Relaxed structures: Ba2HfPbO6

In Ba2HfPbO6, one Pb atom in 4 was replaced by Ni, In or Sb. All runs used one cell of 40 atoms, in which the atoms and the lattice relaxed.

Ni substituting for Pb in Ba2HfPbO6 (P4/mmm), 1 in 4, relaxed in PBEsol (Quantum ESPRESSO):
{"group": "I4/mmm", "cell": {"a": 11.736, "c": 8.368}, "sites": [["Ba", "16n", 0, 0.2449, 0.2458], ["Hf", "8h", 0.2458, 0.2458, 0], ["Ni", "2a", 0, 0, 0], ["O", "4d", 0, 0.5, 0.25], ["O", "4e", 0, 0, 0.2323], ["O", "8f", 0.25, 0.25, 0.25], ["O", "8h", 0.1181, 0.1181, 0], ["O", "8h", 0.1283, 0.1283, 0.5], ["O", "16l", 0.126, 0.3693, 0], ["Pb", "2b", 0, 0, 0.5], ["Pb", "4c", 0, 0.5, 0]]}

In substituting for Pb in Ba2HfPbO6 (P4/mmm), 1 in 4, relaxed in PBEsol (Quantum ESPRESSO):
{"group": "I4/mmm", "cell": {"a": 11.901, "c": 8.426}, "sites": [["Ba", "16n", 0, 0.2478, 0.2482], ["Hf", "8h", 0.2488, 0.2488, 0], ["In", "2a", 0, 0, 0], ["O", "4d", 0, 0.5, 0.25], ["O", "4e", 0, 0, 0.2503], ["O", "8f", 0.25, 0.25, 0.25], ["O", "8h", 0.1277, 0.1277, 0], ["O", "8h", 0.1284, 0.1284, 0.5], ["O", "16l", 0.1276, 0.3719, 0], ["Pb", "2b", 0, 0, 0.5], ["Pb", "4c", 0, 0.5, 0]]}

Sb substituting for Pb in Ba2HfPbO6 (P4/mmm), 1 in 4, relaxed in PBEsol (Quantum ESPRESSO):
{"group": "I4/mmm", "cell": {"a": 11.902, "c": 8.434}, "sites": [["Ba", "16n", 0, 0.2501, 0.2532], ["Hf", "8h", 0.2478, 0.2478, 0], ["O", "4d", 0, 0.5, 0.25], ["O", "4e", 0, 0, 0.2333], ["O", "8f", 0.25, 0.25, 0.25], ["O", "8h", 0.1217, 0.1217, 0], ["O", "8h", 0.1324, 0.1324, 0.5], ["O", "16l", 0.1259, 0.3696, 0], ["Pb", "2b", 0, 0, 0.5], ["Pb", "4c", 0, 0.5, 0], ["Sb", "2a", 0, 0, 0]]}
